Ho2SmFe2Ga7 (Amm2)

The starting structure is that of Ho3Co2Si7 (Amm2), with the Ho on one of its sites replaced by Sm, Co replaced by Fe, and Si replaced by Ga.

Method
VASP relaxed the atoms and the lattice in PBE, with PBE PAW potentials (Fe_pv, Ga_d, Sm_3, Ho_3), a 520 eV cutoff, Gaussian smearing of 0.1 eV and 5×5×2 k-points along the computed cell's own vectors. The spins are collinear and spin–orbit coupling is left out, so no moment has an orbital part. An atom's moment is the part within a sphere round it, so the atoms' moments needn't add up to the cell's. In a test, such moments on V to Ni lay typically 0.2 to 0.4 μB from measured ordered moments. In a test, a search of spin orders like the one below ended with antiparallel spins for three in four known antiferromagnets, and with parallel ones for seven in eight ferromagnets.

Computing times, on virtual CPUs of a shared Intel Xeon server
Method | k-points | Work | Runs | Total CPU time
PBE (VASP) | 5×5×2 | 1 cell of 24 atoms, relaxed | 10 | 17 h
A total includes any relaxation, mostly from another method's geometry, and further runs for band edges, spin states, other properties or references, whose cells and meshes can differ.

The 4f electrons of Sm are frozen in the core, as in Sm³⁺, so no computed moment includes theirs. By Hund's rules the free ion has 0.71 μB, from spin and orbit together, and a crystal's field can lower that. The 4f electrons of Ho are frozen in the core, as in Ho³⁺, so no computed moment includes theirs. By Hund's rules the free ion has 10 μB, from spin and orbit together, and a crystal's field can lower that. The PBE formation energy is against the pure elements, each relaxed by the same method, and has no fitted corrections. In a test on known compounds, such values lay typically 0.05 eV per atom from measured enthalpies, and over 0.18 in one case of ten. It doesn't show whether the crystal is stable against other compounds.

Results
Net spin moment of the 24-atom cell, without the 4f electrons of Sm and Ho: PBE gives 0.00 μB
Formation energy: PBE gives −0.451 eV/atom
Volume: PBE gives 19.04 Å³ per atom

In PBE the state given has antiparallel spins that cancel, and no gap or one of under 0.1 eV. Its spins started with sizes of 3 μB on Fe. The cell was doubled to hold this order. The crystal was first relaxed from a start with parallel spins, and two other patterns of signs were then tried at that geometry. The lower lay 36 meV per atom of Fe below the first state, so it was relaxed in its turn and is the one given. The first had parallel spins, with a net moment of 5.48 μB for this cell. An order that wasn't tried may lie lower. The relaxation kept the symmetry of the atoms and their starting spins. Any distortions of under 0.02 Å were then averaged out.

Structure
The crystal is orthorhombic (Amm2). Its 24-atom cell in JSON:
{"lattice_angstrom": [[-4.1657, 4.1686, 0.0], [4.1657, 4.1686, 0.0], [0.0, -2.0843, -13.1559]], "species": ["Fe", "Fe", "Fe", "Fe", "Ga", "Ga", "Ga", "Ga", "Ga", "Ga", "Ga", "Ga", "Ga", "Ga", "Ga", "Ga", "Ga", "Ga", "Sm", "Sm", "Ho", "Ho", "Ho", "Ho"], "fractional": [[0.6738, 0.6738, 0.6954], [0.5431, 0.5431, 0.1725], [0.1738, 0.1738, 0.6954], [0.0431, 0.0431, 0.1725], [0.816, 0.816, 0.264], [0.72, 0.72, 0.88], [0.3162, 0.8162, 0.2646], [0.9978, 0.9978, 0.9912], [0.9004, 0.9004, 0.6014], [0.6085, 0.1085, 0.4339], [0.4003, 0.9003, 0.6011], [0.316, 0.316, 0.264], [0.22, 0.22, 0.88], [0.8162, 0.3162, 0.2646], [0.4978, 0.4978, 0.9912], [0.4004, 0.4004, 0.6014], [0.1085, 0.6085, 0.4339], [0.9003, 0.4003, 0.6011], [0.6982, 0.1982, 0.7929], [0.1982, 0.6982, 0.7929], [0.5192, 0.0192, 0.0767], [0.6082, 0.6082, 0.4328], [0.0192, 0.5192, 0.0767], [0.1082, 0.1082, 0.4328]]}

Spin moments in μB, without the 4f electrons of Sm and Ho, in the same order of atoms:
PBE: 1.86 −1.77 −1.86 1.77 0.00 −0.03 0.00 −0.02 0.00 0.00 0.00 0.00 0.03 0.00 0.02 0.00 0.00 0.00 0.00 0.00 0.00 0.00 0.00 0.00